Relaxed structures: SnO2

Shear strain was applied to SnO2 between [001] and [110]. The strain is the decrease of the right angle between them, in hundredths of a radian. Only the atoms relaxed in the strained cells.

SnO2 (P42/mnm), relaxed in SOGGA (VASP):
{"group": "P4_2/mnm", "cell": {"a": 4.764, "c": 3.212}, "sites": [["O", "4f", 0.1938, 0.8062, 0.5], ["Sn", "2a", 0, 0, 0]]}

SnO2 (P42/mnm), +1.5% shear strain between [001] and [110], relaxed in r2SCAN (VASP):
{"group": "C2/m", "cell": {"a": 6.74, "b": 6.74, "c": 3.208, "beta": 90.86}, "sites": [["O", "4h", 0, 0.1942, 0.5], ["O", "4i", 0.1942, 0.5, 0.0027], ["Sn", "2a", 0, 0, 0], ["Sn", "2d", 0, 0.5, 0.5]]}

SnO2 (P42/mnm), +1.5% shear strain between [001] and [110], relaxed in PBEsol (Quantum ESPRESSO):
{"group": "C2/m", "cell": {"a": 6.747, "b": 6.746, "c": 3.213, "beta": 90.86}, "sites": [["O", "4h", 0, 0.1937, 0.5], ["O", "4i", 0.1937, 0.5, 0.0027], ["Sn", "2a", 0, 0, 0], ["Sn", "2d", 0, 0.5, 0.5]]}

SnO2 (P42/mnm), +1.5% shear strain between [001] and [110], relaxed in AM05 (VASP):
{"group": "C2/m", "cell": {"a": 6.764, "b": 6.764, "c": 3.211, "beta": 90.86}, "sites": [["O", "4h", 0, 0.1936, 0.5], ["O", "4i", 0.1936, 0.5, 0.0028], ["Sn", "2a", 0, 0, 0], ["Sn", "2d", 0, 0.5, 0.5]]}

SnO2 (P42/mnm), +1.5% shear strain between [001] and [110], relaxed in SOGGA (VASP):
{"group": "C2/m", "cell": {"a": 6.738, "b": 6.738, "c": 3.212, "beta": 90.86}, "sites": [["O", "4h", 0, 0.1938, 0.5], ["O", "4i", 0.1938, 0.5, 0.0028], ["Sn", "2a", 0, 0, 0], ["Sn", "2d", 0, 0.5, 0.5]]}

SnO2 (P42/mnm), +1.5% shear strain between [001] and [110], relaxed in MS2 (VASP):
{"group": "C2/m", "cell": {"a": 6.738, "b": 6.738, "c": 3.205, "beta": 90.86}, "sites": [["O", "4h", 0, 0.1939, 0.5], ["O", "4i", 0.1939, 0.5, 0.0029], ["Sn", "2a", 0, 0, 0], ["Sn", "2d", 0, 0.5, 0.5]]}

SnO2 (P42/mnm), +3% shear strain between [001] and [110], relaxed in r2SCAN (VASP):
{"group": "C2/m", "cell": {"a": 6.741, "b": 6.74, "c": 3.208, "beta": 91.72}, "sites": [["O", "4h", 0, 0.1942, 0.5], ["O", "4i", 0.1942, 0.5, 0.0054], ["Sn", "2a", 0, 0, 0], ["Sn", "2d", 0, 0.5, 0.5]]}

SnO2 (P42/mnm), +3% shear strain between [001] and [110], relaxed in PBEsol (Quantum ESPRESSO):
{"group": "C2/m", "cell": {"a": 6.747, "b": 6.746, "c": 3.214, "beta": 91.72}, "sites": [["O", "4h", 0, 0.1937, 0.5], ["O", "4i", 0.1938, 0.5, 0.0055], ["Sn", "2a", 0, 0, 0], ["Sn", "2d", 0, 0.5, 0.5]]}

SnO2 (P42/mnm), +3% shear strain between [001] and [110], relaxed in AM05 (VASP):
{"group": "C2/m", "cell": {"a": 6.765, "b": 6.764, "c": 3.211, "beta": 91.72}, "sites": [["O", "4h", 0, 0.1936, 0.5], ["O", "4i", 0.1937, 0.5, 0.0056], ["Sn", "2a", 0, 0, 0], ["Sn", "2d", 0, 0.5, 0.5]]}

SnO2 (P42/mnm), +3% shear strain between [001] and [110], relaxed in SOGGA (VASP):
{"group": "C2/m", "cell": {"a": 6.738, "b": 6.738, "c": 3.212, "beta": 91.72}, "sites": [["O", "4h", 0, 0.1938, 0.5], ["O", "4i", 0.1938, 0.5, 0.0056], ["Sn", "2a", 0, 0, 0], ["Sn", "2d", 0, 0.5, 0.5]]}

SnO2 (P42/mnm), +3% shear strain between [001] and [110], relaxed in MS2 (VASP):
{"group": "C2/m", "cell": {"a": 6.739, "b": 6.738, "c": 3.205, "beta": 91.72}, "sites": [["O", "4h", 0, 0.1939, 0.5], ["O", "4i", 0.194, 0.5, 0.0057], ["Sn", "2a", 0, 0, 0], ["Sn", "2d", 0, 0.5, 0.5]]}

SnO2 (P42/mnm), +4.5% shear strain between [001] and [110], relaxed in r2SCAN (VASP):
{"group": "C2/m", "cell": {"a": 6.742, "b": 6.74, "c": 3.209, "beta": 92.58}, "sites": [["O", "4h", 0, 0.1942, 0.5], ["O", "4i", 0.1943, 0.5, 0.0081], ["Sn", "2a", 0, 0, 0], ["Sn", "2d", 0, 0.5, 0.5]]}

SnO2 (P42/mnm), +4.5% shear strain between [001] and [110], relaxed in PBEsol (Quantum ESPRESSO):
{"group": "C2/m", "cell": {"a": 6.748, "b": 6.746, "c": 3.214, "beta": 92.58}, "sites": [["O", "4h", 0, 0.1938, 0.5], ["O", "4i", 0.1939, 0.5, 0.0082], ["Sn", "2a", 0, 0, 0], ["Sn", "2d", 0, 0.5, 0.5]]}

SnO2 (P42/mnm), +4.5% shear strain between [001] and [110], relaxed in AM05 (VASP):
{"group": "C2/m", "cell": {"a": 6.766, "b": 6.764, "c": 3.212, "beta": 92.58}, "sites": [["O", "4h", 0, 0.1937, 0.5], ["O", "4i", 0.1938, 0.5, 0.0084], ["Sn", "2a", 0, 0, 0], ["Sn", "2d", 0, 0.5, 0.5]]}

SnO2 (P42/mnm), +4.5% shear strain between [001] and [110], relaxed in SOGGA (VASP):
{"group": "C2/m", "cell": {"a": 6.739, "b": 6.738, "c": 3.213, "beta": 92.58}, "sites": [["O", "4h", 0, 0.1938, 0.5], ["O", "4i", 0.194, 0.5, 0.0084], ["Sn", "2a", 0, 0, 0], ["Sn", "2d", 0, 0.5, 0.5]]}

SnO2 (P42/mnm), +4.5% shear strain between [001] and [110], relaxed in MS2 (VASP):
{"group": "C2/m", "cell": {"a": 6.74, "b": 6.738, "c": 3.205, "beta": 92.58}, "sites": [["O", "4h", 0, 0.1939, 0.5], ["O", "4i", 0.1941, 0.5, 0.0086], ["Sn", "2a", 0, 0, 0], ["Sn", "2d", 0, 0.5, 0.5]]}
